Crystal record: BaYSb (P4/nmm)

BaYSb was modelled from BaCaSb (P4/nmm) by replacing Ca by Y.

How was it computed?
The geometry is from PBEsol (420 eV cutoff) under symmetry constraints.

Computing times, on virtual CPUs of a shared AMD EPYC server
Method | k-points | One run
PBEsol | 8×8×5 | 34 s on 1 CPU
r2SCAN | 8×8×5 | 45 s on 1 CPU
HSE06 | 7×7×4 | 62 s on 4 CPUs
HSE12s+SOC | 7×7×4 | 1.9 min on 16 CPUs
One run is the wall time to compute the 6-atom cell from scratch, at fixed geometry with those k-points, plus any analysis of its bands, orbitals and charges, which differs between methods.

The plasma energy is the unscreened one, from the bands' slopes on the Fermi surface, which was sampled on a fine grid of its own, and not on the k-mesh. It is not the plasmon's energy, which is shifted by transitions between bands. Among metals that have been measured, Drude fits to optical data mostly come within 10% of such values for simple and noble metals. They are up to about 40% lower for transition metals and their compounds, and lower still for strongly correlated ones. The mean over directions is a root mean square. The product ρλ of resistivity and mean free path follows from the Fermi surface alone, which was sampled on a fine grid of its own, and not on the k-mesh. It assumes one mean free path λ for all electrons, and gives neither ρ nor λ by itself. The smaller it is, the less resistivity a thin film's or wire's surfaces add. As a guide to real films it is rough: among metals that have been measured, fits to resistivity against thickness match it for some, and are larger for most, at times tenfold. The mean over directions is a harmonic one.

Where are the atoms?
The crystal is tetragonal (P4/nmm). Its primitive cell in POSCAR format:
BaYSb
1.0
4.7479 0 0
0 4.7479 0
0 0 9.1845
Y Sb Ba
2 2 2
Direct
0 0 0
0.5 0.5 0
0.5 0 0.7678
0 0.5 0.2322
0.5 0 0.3506
0 0.5 0.6494

What does the calculation predict?
Formation energy (eV/atom): PBEsol gives −0.837
Volume per atom (Å³): PBEsol gives 34.51
Drude plasma energy (mean over directions), in eV: PBEsol gives 1.77
Resistivity times mean free path, ρλ (mean over directions), in 10⁻¹⁶ Ω m²: PBEsol gives 30.3

It has no band gap in PBEsol. It has none in HSE06 or HSE12s+SOC either.

What is known of its stability?
At 0 K, PBEsol finds no imaginary vibration in a supercell of 108 atoms.